Computed properties of RuNiCo4 (C2/m)

This crystal was modelled from RuIrCo4 (C2/m; itself made from Co by substitution) by replacing Ir by Ni.

Our DFT code relaxed the cell in PBEsol, with our DFT code's soft PAW datasets, plane waves to 420 eV, Gaussian smearing of 0.1 eV. That geometry also served for the hybrid HSE06 (our DFT code) and r2SCAN (VASP). A copy was also relaxed with the machine-learned potential SevenNet-l3i5.

Computing times, on virtual CPUs of a shared AMD EPYC server
Method | k-points | One run
PBEsol (our DFT code) | 10×10×9 | 1.9 min on 1 CPU
r2SCAN (VASP) | 10×10×9 | not given
HSE06 (our DFT code) | 8×8×7 | 1.7 min on 8 CPUs
HSE03 (our DFT code) | 8×8×7 | 1.7 min on 8 CPUs
SevenNet-l3i5 | n/a | under 1 s on 1 CPU
PBEsol+DMFT (w2dynamics) | 8×8×8 | not given
One run is the wall time to compute the 6-atom cell from scratch, at fixed geometry with those k-points, plus any analysis of its bands, orbitals and charges, which differs between methods. DMFT's k-points and times are for primitive cells, which can have fewer atoms, and one run covers its bands and all the iterations of its loop.

A machine-learned potential finds that this structure, once disturbed, distorts and gains at least 239 meV per atom. HSE06 tends to make a metal's bands too wide and its moments too large, so a GGA is often nearer to measurement. The density of states is a broadened average over interpolated bands, and can be 20% or more from the value at the Fermi level itself. The spins were started parallel, and another order may lie lower.

The crystal is monoclinic (C2/m). Its primitive cell in extended XYZ format, in Å:
6
Lattice="3.9695 -2.2674 -0.0118 3.9695 2.2674 -0.0118 -2.6547 0 3.9161" pbc="T T T"
Co 2.63 0 3.428
Co 2.654 0 0.465
Co 0.657 -1.134 1.952
Co 0.657 1.134 1.952
Ru 0 0 0
Ni -1.327 0 1.958

Formation energy (eV/atom): PBEsol gives 0.418, SevenNet-l3i5 gives 0.311
Spin moment per atom (μB): PBEsol gives 1.32, HSE06 gives 1.76, r2SCAN gives 1.60
Volume per atom (Å³): PBEsol gives 11.72, SevenNet-l3i5 gives 12.02
Bulk modulus (GPa): SevenNet-l3i5 gives 197
Density of states at E_F (states/eV per atom): PBEsol gives 1.57, HSE06 gives 0.30, r2SCAN gives 0.98
Highest phonon at Γ (cm⁻¹): PBEsol gives 451, SevenNet-l3i5 gives 455

It has no band gap in PBEsol, and the states at the Fermi level are mainly Co d. It has none in HSE06 or HSE03 either. Dynamical mean-field theory (PBEsol+DMFT in w2dynamics; U = 7.3 eV and J = 0.88 eV on Co d; U = 8.5 eV and J = 0.93 eV on Ni d; U = 4.7 eV and J = 0.62 eV on Ru d) describes the paramagnet at 600 K. Such results depend on U and J. The paramagnet is a metal whose quasiparticles are damped, so its mass enhancement is rough. It has a mass enhancement of 2.6 and unscreened d moments of up to 1.1 μB.

At 0 K, PBEsol finds it unstable, with imaginary vibration at the zone centre (down to 88i cm⁻¹). In PBEsol it is unstable against its elements.